Relaxed structures: K2BiIO6

In K2BiIO6, every K atom was replaced by Li, Na or Rb. Each began in the structure of K2BiIO6, and the atoms and the lattice relaxed within its symmetry.

K2BiIO6 (Fm-3m), relaxed in PBEsol (VASP):
{"group": "Fm-3m", "cell": {"a": 8.376}, "sites": [["Bi", "4a", 0, 0, 0], ["I", "4b", 0, 0, 0.5], ["K", "8c", 0.25, 0.25, 0.25], ["O", "24e", 0, 0, 0.273]]}

K2BiIO6 (Fm-3m), relaxed in r2SCAN (VASP):
{"group": "Fm-3m", "cell": {"a": 8.373}, "sites": [["Bi", "4a", 0, 0, 0], ["I", "4b", 0, 0, 0.5], ["K", "8c", 0.25, 0.25, 0.25], ["O", "24e", 0, 0, 0.2748]]}

K2BiIO6 (Fm-3m), relaxed in PBE0 (VASP):
{"group": "Fm-3m", "cell": {"a": 8.359}, "sites": [["Bi", "4a", 0, 0, 0], ["I", "4b", 0, 0, 0.5], ["K", "8c", 0.25, 0.25, 0.25], ["O", "24e", 0, 0, 0.2759]]}

K2BiIO6 (Fm-3m), relaxed in LDA (SIESTA):
{"group": "Fm-3m", "cell": {"a": 8.386}, "sites": [["Bi", "4a", 0, 0, 0], ["I", "4b", 0, 0, 0.5], ["K", "8c", 0.25, 0.25, 0.25], ["O", "24e", 0, 0, 0.2682]]}

Li2BiIO6 (Fm-3m), unstable to distortion according to a learned potential, relaxed in PBEsol (VASP) (doubtful: two programs disagree under PBEsol):
{"group": "Fm-3m", "cell": {"a": 8.255}, "sites": [["Bi", "4a", 0, 0, 0], ["I", "4b", 0, 0, 0.5], ["Li", "8c", 0.25, 0.25, 0.25], ["O", "24e", 0, 0, 0.2715]]}

Li2BiIO6 (Fm-3m), unstable to distortion according to a learned potential, relaxed in r2SCAN (VASP) (doubtful: two programs disagree under PBEsol):
{"group": "Fm-3m", "cell": {"a": 8.249}, "sites": [["Bi", "4a", 0, 0, 0], ["I", "4b", 0, 0, 0.5], ["Li", "8c", 0.25, 0.25, 0.25], ["O", "24e", 0, 0, 0.2733]]}

Li2BiIO6 (Fm-3m), unstable to distortion according to a learned potential, relaxed in PBE0 (VASP):
{"group": "Fm-3m", "cell": {"a": 8.225}, "sites": [["Bi", "4a", 0, 0, 0], ["I", "4b", 0, 0, 0.5], ["Li", "8c", 0.25, 0.25, 0.25], ["O", "24e", 0, 0, 0.2742]]}

Li2BiIO6 (Fm-3m), unstable to distortion according to a learned potential, relaxed in LDA (SIESTA):
{"group": "Fm-3m", "cell": {"a": 8.316}, "sites": [["Bi", "4a", 0, 0, 0], ["I", "4b", 0, 0, 0.5], ["Li", "8c", 0.25, 0.25, 0.25], ["O", "24e", 0, 0, 0.2675]]}

Na2BiIO6 (Fm-3m), unstable to distortion according to a learned potential, relaxed in PBEsol (VASP):
{"group": "Fm-3m", "cell": {"a": 8.292}, "sites": [["Bi", "4a", 0, 0, 0], ["I", "4b", 0, 0, 0.5], ["Na", "8c", 0.25, 0.25, 0.25], ["O", "24e", 0, 0, 0.2719]]}

Na2BiIO6 (Fm-3m), unstable to distortion according to a learned potential, relaxed in r2SCAN (VASP):
{"group": "Fm-3m", "cell": {"a": 8.279}, "sites": [["Bi", "4a", 0, 0, 0], ["I", "4b", 0, 0, 0.5], ["Na", "8c", 0.25, 0.25, 0.25], ["O", "24e", 0, 0, 0.2736]]}

Na2BiIO6 (Fm-3m), unstable to distortion according to a learned potential, relaxed in PBE0 (VASP):
{"group": "Fm-3m", "cell": {"a": 8.261}, "sites": [["Bi", "4a", 0, 0, 0], ["I", "4b", 0, 0, 0.5], ["Na", "8c", 0.25, 0.25, 0.25], ["O", "24e", 0, 0, 0.2746]]}

Na2BiIO6 (Fm-3m), unstable to distortion according to a learned potential, relaxed in LDA (SIESTA):
{"group": "Fm-3m", "cell": {"a": 8.342}, "sites": [["Bi", "4a", 0, 0, 0], ["I", "4b", 0, 0, 0.5], ["Na", "8c", 0.25, 0.25, 0.25], ["O", "24e", 0, 0, 0.2677]]}

Rb2BiIO6 (Fm-3m), relaxed in PBEsol (VASP):
{"group": "Fm-3m", "cell": {"a": 8.452}, "sites": [["Bi", "4a", 0, 0, 0], ["I", "4b", 0, 0, 0.5], ["O", "24e", 0, 0, 0.274], ["Rb", "8c", 0.25, 0.25, 0.25]]}

Rb2BiIO6 (Fm-3m), relaxed in r2SCAN (VASP):
{"group": "Fm-3m", "cell": {"a": 8.461}, "sites": [["Bi", "4a", 0, 0, 0], ["I", "4b", 0, 0, 0.5], ["O", "24e", 0, 0, 0.276], ["Rb", "8c", 0.25, 0.25, 0.25]]}

Rb2BiIO6 (Fm-3m), relaxed in PBE0 (VASP):
{"group": "Fm-3m", "cell": {"a": 8.442}, "sites": [["Bi", "4a", 0, 0, 0], ["I", "4b", 0, 0, 0.5], ["O", "24e", 0, 0, 0.2771], ["Rb", "8c", 0.25, 0.25, 0.25]]}

Rb2BiIO6 (Fm-3m), relaxed in LDA (SIESTA):
{"group": "Fm-3m", "cell": {"a": 8.455}, "sites": [["Bi", "4a", 0, 0, 0], ["I", "4b", 0, 0, 0.5], ["O", "24e", 0, 0, 0.2688], ["Rb", "8c", 0.25, 0.25, 0.25]]}

Rb2BiIO6 (Fm-3m), held on the lattice of K2BiIO6, relaxed in HSE06 (VASP):
{"group": "Fm-3m", "cell": {"a": 8.361}, "sites": [["Bi", "4a", 0, 0, 0], ["I", "4b", 0, 0, 0.5], ["O", "24e", 0, 0, 0.2761], ["Rb", "8c", 0.25, 0.25, 0.25]]}

Rb2BiIO6 (Fm-3m), held on the lattice of K2BiIO6, relaxed in PBEsol (VASP):
{"group": "Fm-3m", "cell": {"a": 8.376}, "sites": [["Bi", "4a", 0, 0, 0], ["I", "4b", 0, 0, 0.5], ["O", "24e", 0, 0, 0.2732], ["Rb", "8c", 0.25, 0.25, 0.25]]}

Rb2BiIO6 (Fm-3m), held on the lattice of K2BiIO6, relaxed in r2SCAN (VASP):
{"group": "Fm-3m", "cell": {"a": 8.373}, "sites": [["Bi", "4a", 0, 0, 0], ["I", "4b", 0, 0, 0.5], ["O", "24e", 0, 0, 0.2751], ["Rb", "8c", 0.25, 0.25, 0.25]]}

Rb2BiIO6 (Fm-3m), held on the lattice of K2BiIO6, relaxed in PBE0 (VASP):
{"group": "Fm-3m", "cell": {"a": 8.359}, "sites": [["Bi", "4a", 0, 0, 0], ["I", "4b", 0, 0, 0.5], ["O", "24e", 0, 0, 0.2761], ["Rb", "8c", 0.25, 0.25, 0.25]]}

Rb2BiIO6 (Fm-3m), held on the lattice of K2BiIO6, relaxed in LDA (SIESTA):
{"group": "Fm-3m", "cell": {"a": 8.386}, "sites": [["Bi", "4a", 0, 0, 0], ["I", "4b", 0, 0, 0.5], ["O", "24e", 0, 0, 0.2683], ["Rb", "8c", 0.25, 0.25, 0.25]]}
